Computed properties of CdSc2HfO6 (P-6m2)

This crystal was modelled from CdGa2HfO6 (P-6m2; itself made from YScO3 by substitution) by replacing Ga by Sc.

r2SCAN: meta-GGA DFT (VASP), gave the structure
PBEsol: plane-wave DFT (VASP), relaxed for itself
SevenNet-0: machine-learned potential, relaxed for itself
mBEEF: meta-GGA DFT (VASP), relaxed for itself

Computing times, on virtual CPUs of a shared Intel Xeon server
Method | k-points | One run
r2SCAN (VASP) | 10×10×2 | 3.9 min on 1 CPU
PBEsol (VASP) | 10×10×2 | 2 min on 1 CPU
M11-L (VASP) | 10×10×2 | 9.8 min on 4 CPUs
mBEEF (VASP) | 10×10×2 | 2.5 min on 2 CPUs
SevenNet-0 | n/a | under 1 s on 1 CPU
One run is the wall time to compute the 10-atom cell from scratch, at fixed geometry with those k-points, plus any analysis of its bands, orbitals and charges, which differs between methods.

A machine-learned potential finds that this structure, once disturbed, distorts and gains at least 195 meV per atom. Optical values are for the mean permittivity over polarisations, from direct transitions, broadened by 0.1 eV or more, and lack excitons, local fields and phonons. They have a k-mesh of their own (16×16×4), which can leave them a few per cent off. Free electrons have Gaussian fillings of 0.2 eV here, and an assumed damping of 0.1 eV. In tests on transparent crystals, the index at 589 nm was typically 11% too high in PBEsol and 6% too high in r2SCAN. In tests on known metals, the reflectance of orange or red light was typically 5 points off, but up to 30 in coloured ones such as copper and gold. In tests on known crystals, the index and extinction at 193 nm were typically 0.1 off, and at times 0.6. mBEEF is a meta-GGA that was fitted to molecules, solids and adsorption together.

Hexagonal, P-6m2 (No. 187), with a = 3.505 Å, c = 12.532 Å
O 2i (2/3, 1/3, 0.3408), 1b (0, 0, 1/2), 1a (0, 0, 0), 2h (1/3, 2/3, 0.1945)
Sc 2g (0, 0, 0.2416)
Cd 1c (1/3, 2/3, 0)
Hf 1f (2/3, 1/3, 1/2)

At 0 K, SevenNet-0 finds it unstable, with imaginary vibration at the zone centre (down to 209i cm⁻¹).

Property | Method and value
Formation energy (eV/atom) | r2SCAN gives −3.007, PBEsol gives −2.796, SevenNet-0 gives −2.787, mBEEF gives −2.990
Volume per atom (Å³) | r2SCAN gives 13.33, PBEsol gives 13.15, SevenNet-0 gives 13.62, mBEEF gives 13.54
Reflectance at 589 nm (%) | r2SCAN gives 11.9, PBEsol gives 14.3, mBEEF gives 11.0
Refractive index at 589 nm | r2SCAN gives 2.05, PBEsol gives 2.21, mBEEF gives 1.99
Extinction coefficient at 193 nm | r2SCAN gives 1.01, PBEsol gives 1.19, mBEEF gives 1.14
Bulk modulus (GPa) | SevenNet-0 gives 125

It has no band gap in r2SCAN, and the states at the Fermi level are mainly O p and Hf d.